Computed properties of Sn2TeSSe2 (P2/m)

Sn2TeSSe2 was modelled from SnSSe (C2/m; itself made from SnS2 by substitution) by making a 2 + 2 superlattice of S and Te (100) planes ({0001} on the underlying hexagonal axes).

Method
VASP relaxed the cell in PBE+D3(BJ), with PBE PAW potentials (S, Se, Sn_d, Te), a 450 eV cutoff, Gaussian smearing of 0.1 eV.

Computing times, on virtual CPUs of a shared server
Method | k-points | One run
PBE+D3(BJ) (VASP) | 7×4×2 | 5.8 min on 1 CPU
One run is the wall time to compute the 12-atom cell from scratch, at fixed geometry with those k-points, plus any analysis of its bands, orbitals and charges, which differs between methods.

The formation energy's elemental references include the S8 molecule.

Structure
data_Sn2TeSSe2
_symmetry_space_group_name_H-M 'P2/m'
_symmetry_Int_Tables_number 10
_cell_length_a 6.696
_cell_length_b 3.866
_cell_length_c 12.123
_cell_angle_alpha 90
_cell_angle_beta 90.99
_cell_angle_gamma 90
loop_
_atom_site_label
_atom_site_fract_x
_atom_site_fract_y
_atom_site_fract_z
Te1 0.1779 0.5 0.3876
S1 0.3339 0 0.1169
Se1 0.833 0.5 0.1028
Se2 0.3248 0 0.6352
Sn1 0.0039 0 0.2342
Sn2 0.5044 0.5 0.234

Properties
Property | PBE+D3(BJ)
Formation energy (eV/atom) | −0.308
Volume per atom (Å³) | 26.14

It has no band gap in PBE+D3(BJ).